Tetragonal CuAuGa2S4 from first principles

CuAuGa2S4 was built from CuAlS2 (I-42d) by replacing 50% of the Cu by Au in an ordered pattern, then replacing Al by Ga.

Method
We optimised the atoms and lattice with plane-wave r2SCAN in our DFT code, keeping the symmetry. We then ran the hybrid HSE06 (our DFT code) on the result. For comparison we relaxed it with PBEsol (VASP).

Computing times, on virtual CPUs of a shared AMD EPYC server
Method | k-points | One run
r2SCAN (our DFT code) | 6×6×6 | 77 s on 1 CPU
r2SCAN (VASP) | 6×6×6 | not given
PBEsol (VASP) | 6×6×6 | not given
r2SCAN+rVV10 (VASP) | 6×6×6 | not given
HLE17 (VASP) | 6×6×6 | not given
HSE06 (our DFT code) | 4×4×4 | 77 s on 2 CPUs
M06-2X (VASP) | 4×4×4 | not given
One run is the wall time to compute the 8-atom cell from scratch, at fixed geometry with those k-points, plus any analysis of its bands, orbitals and charges, which differs between methods.

The formation energy's elemental references include the S8 molecule.

Structure
The crystal is tetragonal (I-4). Its primitive cell in fractional coordinates:
a, b, c = 6.566, 6.566, 6.566 Å; α, β, γ = 130.78°, 130.78°, 72.16°
Ga 0.25 0.75 0.5
Ga 0.5 0.5 0
S 0.6159 0.6471 0.4991
S 0.3529 0.852 0.9688
S 0.148 0.1168 0.5009
S 0.8832 0.3841 0.0312
Au 0.75 0.25 0.5
Cu 0 0 0

Properties
Property | r2SCAN | HSE06 | PBEsol
Band gap (eV) | 0.81 | 1.63 | 0.40
Formation energy (eV/atom) | −0.593 | n/a | −0.492
Volume per atom (Å³) | 19.83 | n/a | 19.46
Bulk modulus (GPa) | n/a | n/a | 84
Harmonic-mean electron mass (m_e) | 0.130 | n/a | 0.079

In r2SCAN the gap is direct; the valence edge is mainly S p and Cu d; the conduction edge is mainly S s and Ga s. M06-2X typically makes a semiconductor's gap 2.3 eV too wide. The hybrid M06-2X in the program VASP disagrees on the band gap, giving 4.70 eV.

Stability
At 0 K, PBEsol finds no imaginary vibration at the zone centre, though the machine-learned potential PET-MAD-S 1.6 finds it unstable, with imaginary vibration at the zone centre (down to 29i cm⁻¹).